Relaxed structures: Sc2Ag

In Sc2Ag, every Ag atom was replaced by Cu, Zn or Au. Each began in the structure of Sc2Ag, and the atoms and the lattice relaxed within its symmetry.

Sc2Ag (I4/mmm), relaxed in AM05 (Quantum ESPRESSO):
{"group": "I4/mmm", "cell": {"a": 3.285, "c": 11.768}, "sites": [["Ag", "2a", 0, 0, 0], ["Sc", "4e", 0, 0, 0.348]]}

Sc2Ag (I4/mmm), relaxed in TPSS (VASP):
{"group": "I4/mmm", "cell": {"a": 3.306, "c": 11.837}, "sites": [["Ag", "2a", 0, 0, 0], ["Sc", "4e", 0, 0, 0.3475]]}

Sc2Ag (I4/mmm), relaxed in MS1 (VASP):
{"group": "I4/mmm", "cell": {"a": 3.346, "c": 11.905}, "sites": [["Ag", "2a", 0, 0, 0], ["Sc", "4e", 0, 0, 0.3515]]}

Sc2Cu (I4/mmm), relaxed in PBEsol (VASP):
{"group": "I4/mmm", "cell": {"a": 3.19, "c": 11.36}, "sites": [["Cu", "2a", 0, 0, 0], ["Sc", "4e", 0, 0, 0.3589]]}

Sc2Cu (I4/mmm), relaxed in AM05 (Quantum ESPRESSO):
{"group": "I4/mmm", "cell": {"a": 3.19, "c": 11.384}, "sites": [["Cu", "2a", 0, 0, 0], ["Sc", "4e", 0, 0, 0.3593]]}

Sc2Zn (I4/mmm), relaxed in PBEsol (VASP):
{"group": "I4/mmm", "cell": {"a": 3.255, "c": 11.41}, "sites": [["Sc", "4e", 0, 0, 0.3528], ["Zn", "2a", 0, 0, 0]]}

Sc2Zn (I4/mmm), relaxed in AM05 (Quantum ESPRESSO):
{"group": "I4/mmm", "cell": {"a": 3.257, "c": 11.438}, "sites": [["Sc", "4e", 0, 0, 0.353], ["Zn", "2a", 0, 0, 0]]}

Sc2Au (I4/mmm), relaxed in PBEsol (VASP):
{"group": "I4/mmm", "cell": {"a": 3.307, "c": 11.427}, "sites": [["Au", "2a", 0, 0, 0], ["Sc", "4e", 0, 0, 0.3509]]}

Sc2Au (I4/mmm), relaxed in AM05 (Quantum ESPRESSO):
{"group": "I4/mmm", "cell": {"a": 3.304, "c": 11.501}, "sites": [["Au", "2a", 0, 0, 0], ["Sc", "4e", 0, 0, 0.3511]]}

Sc2Au (I4/mmm), relaxed in TPSS (VASP):
{"group": "I4/mmm", "cell": {"a": 3.331, "c": 11.528}, "sites": [["Au", "2a", 0, 0, 0], ["Sc", "4e", 0, 0, 0.3504]]}

Sc2Au (I4/mmm), relaxed in MS1 (VASP):
{"group": "I4/mmm", "cell": {"a": 3.347, "c": 11.687}, "sites": [["Au", "2a", 0, 0, 0], ["Sc", "4e", 0, 0, 0.3544]]}

Sc2Zn (I4/mmm), held on the lattice of Sc2Ag, relaxed in r2SCAN (VASP):
{"group": "I4/mmm", "cell": {"a": 3.319, "c": 11.972}, "sites": [["Sc", "4e", 0, 0, 0.3556], ["Zn", "2a", 0, 0, 0]]}

Sc2Zn (I4/mmm), held on the lattice of Sc2Ag, relaxed in PBEsol (VASP):
{"group": "I4/mmm", "cell": {"a": 3.282, "c": 11.736}, "sites": [["Sc", "4e", 0, 0, 0.3537], ["Zn", "2a", 0, 0, 0]]}

Sc2Zn (I4/mmm), held on the lattice of Sc2Ag, relaxed in AM05 (Quantum ESPRESSO):
{"group": "I4/mmm", "cell": {"a": 3.285, "c": 11.768}, "sites": [["Sc", "4e", 0, 0, 0.3537], ["Zn", "2a", 0, 0, 0]]}
